Monoclinic Pd3Pt3AlIn from first principles

Pd3Pt3AlIn was modelled from Pd3In (Pm-3m) by making a 1 + 1 superlattice of In and Al (111) planes, then replacing 50% of the Pd by Pt in an ordered pattern.

How was it computed?
Our DFT code relaxed the cell in r2SCAN, with our DFT code's soft PAW datasets, plane waves to 500 eV, Gaussian smearing of 0.1 eV. A copy was also relaxed with the hybrid HSE06 (our DFT code) and PBEsol (our DFT code).

Computing times, on virtual CPUs of a shared AMD EPYC server
Method | k-points | One run
r2SCAN (our DFT code) | 8×8×8 | 2.3 min on 1 CPU
r2SCAN (VASP) | 8×8×8 | not given
PBEsol (our DFT code) | 8×8×8 | 97 s on 1 CPU
r2SCAN+D3(BJ) (our DFT code) | 8×8×8 | 90 s on 1 CPU
SCAN+rVV10 (VASP) | 8×8×8 | not given
HSE06 (our DFT code) | 7×7×7 | 48 s on 8 CPUs
One run is the wall time to compute the 8-atom cell from scratch, at fixed geometry with those k-points, plus any analysis of its bands, orbitals and charges, which differs between methods.

HSE06 tends to make a metal's bands too wide and its moments too large, so a GGA is often nearer to measurement. The density of states is a broadened average over interpolated bands, and can be 20% or more from the value at the Fermi level itself.

What does the calculation predict?
Property | r2SCAN | HSE06 | PBEsol
Formation energy (eV/atom) | −0.545 | −0.655 | −0.523
Volume per atom (Å³) | 15.36 | 15.31 | 15.11
Bulk modulus (GPa) | 201 | 197 | 210
Density of states within 0.4 eV of E_F (states/eV per atom) | 0.70 | 0.55 | 0.73
Shear modulus (GPa) | 62 | 63 | 69

It has no band gap in r2SCAN, and the states at the Fermi level are mainly Pt d and Pd d. It has none in HSE06 either.

What is known of its stability?
At 0 K, the machine-learned potential SevenNet-0 finds no imaginary vibration in a supercell of 64 atoms. Its r2SCAN energy of mixing from Pd6AlIn and Pt6AlIn in the Fm-3m structure is −6 meV/atom.

Where are the atoms?
{"space_group": "C2/m (No. 12)", "abc_angstrom": [7.882, 7.897, 5.556], "angles": [90, 134.7, 90], "sites": [["Pt", "4f", 0.25, 0.25, 0.5], ["Pd", "4e", 0.25, 0.25, 0], ["Pt", "2c", 0, 0, 0.5], ["Pd", "2d", 0, 0.5, 0.5], ["Al", "2a", 0, 0, 0], ["In", "2b", 0, 0.5, 0]]}